LiAg2La3O6 (C2/m)

LiAg2La3O6 was modelled from AgGaO2 (R-3m) by replacing 33.3% of the Ag by Li in an ordered pattern, then replacing Ga by La.

How was it computed?
r2SCAN: meta-GGA DFT (our DFT code), gave the structure
HSE06: hybrid DFT (our DFT code), at the r2SCAN geometry
PBEsol: plane-wave DFT (our DFT code), relaxed for itself

Computing times, on virtual CPUs of a shared AMD EPYC server
Method | k-points | One run
r2SCAN (our DFT code) | 6×6×4 | 1.8 min on 1 CPU
PBEsol (our DFT code) | 6×6×4 | 80 s on 1 CPU
r2SCAN+D4 (our DFT code) | 6×6×4 | 68 s on 1 CPU
mTASK (VASP) | 6×6×4 | not given
HSE06 (our DFT code) | 3×3×3 | 82 s on 1 CPU
DSH (our DFT code) | 3×3×3 | 1.9 min on 1 CPU
One run is the wall time to compute the 12-atom cell from scratch, at fixed geometry with those k-points, plus any analysis of its bands, orbitals and charges, which differs between methods. One run of DSH (our DFT code) leaves out the run for its permittivity.

The cell's proportions changed by 27% as it relaxed.

Where are the atoms?
The crystal is monoclinic (C2/m). Its primitive cell in extended XYZ format, in Å:
12
Lattice="0.0007 -6.598 0.0009 -5.7151 3.2996 -0.0018 1.9064 -1.1006 -6.0523" pbc="T T T"
O -3.816 2.203 -4.187
O -1.903 -1.099 -4.04
O 0.001 -4.4 -4.039
O -3.809 0.001 -2.014
O -1.905 -3.3 -2.014
O 0.007 -0.004 -1.868
La -1.904 1.099 -3.027
La 0.027 -2.155 -3.026
La -3.835 -2.244 -3.027
Li 0 0 0
Ag -3.811 -0.001 -0.001
Ag -1.904 -3.297 0

What does the calculation predict?
Band gap (eV): r2SCAN gives 3.43, HSE06 gives 4.37, PBEsol gives 3.08
Formation energy (eV/atom): r2SCAN gives −2.549, PBEsol gives −2.381
Volume per atom (Å³): r2SCAN gives 19.02, PBEsol gives 18.57
Mean static permittivity: r2SCAN gives 12.5, PBEsol gives 12.7
Bulk modulus (GPa): PBEsol gives 95
Harmonic-mean electron mass (m_e): r2SCAN gives 0.868, PBEsol gives 0.869

In r2SCAN the gap is indirect; the valence edge is mainly O p and Ag d.

What is known of its stability?
At 0 K, r2SCAN finds no imaginary vibration at the zone centre.